Computed properties of Cu2InAlO4 (P-31m)

Cu2InAlO4 was modelled from Cu2InAlO4 (P-3m1; itself made from CuInO2 by substitution) by rearranging the Al and In atoms into a pattern of space group P-31m.

Method
PBE: plane-wave DFT (GPAW), gave the structure
HSE06: hybrid DFT (VASP), at the PBE geometry
SevenNet-l3i5: machine-learned potential, relaxed for itself

Computing times, on virtual CPUs of a shared server
Method | k-points | One run
PBE (GPAW) | 5×5×2 | 3.2 min on 8 CPUs
r2SCAN (VASP) | 5×5×2 | not given
HSE06 (VASP) | 3×3×1 | not given
SevenNet-l3i5 | n/a | 1.7 s on 1 CPU
One run is the wall time to compute the 24-atom cell from scratch, at fixed geometry with those k-points, plus any analysis of its bands, orbitals and charges, which differs between methods.

Properties
Property | Method and value
Band gap (eV) | PBE gives 0.93, HSE06 gives 2.29
Formation energy (eV/atom) | PBE gives −1.519, SevenNet-l3i5 gives −1.566
Volume per atom (Å³) | PBE gives 12.16, SevenNet-l3i5 gives 12.08
Bulk modulus (GPa) | SevenNet-l3i5 gives 151
Harmonic-mean electron mass (m_e) | PBE gives 0.530
Harmonic-mean hole mass (m_e) | PBE gives 3.37

In PBE the gap is indirect; the valence edge is mainly Cu d; the conduction edge is mainly Cu d and O s.

Stability
At 0 K, SevenNet-l3i5 finds no imaginary vibration at the zone centre.

Structure
data_Cu2InAlO4
_symmetry_space_group_name_H-M 'P-31m'
_symmetry_Int_Tables_number 162
_cell_length_a 5.397
_cell_length_b 5.397
_cell_length_c 11.568
_cell_angle_alpha 90
_cell_angle_beta 90
_cell_angle_gamma 120
loop_
_atom_site_label
_atom_site_fract_x
_atom_site_fract_y
_atom_site_fract_z
O1 0 0.3651 0.0849
O2 0 0.3001 0.408
Al1 0.3333 0.6667 0
In1 0 0 0
Cu1 0 0.3286 0.2464
In2 0.3333 0.6667 0.5
Al2 0 0 0.5

Al has 6 O at 1.94 to 1.98 Å; In has 6 O at 2.17 to 2.20 Å.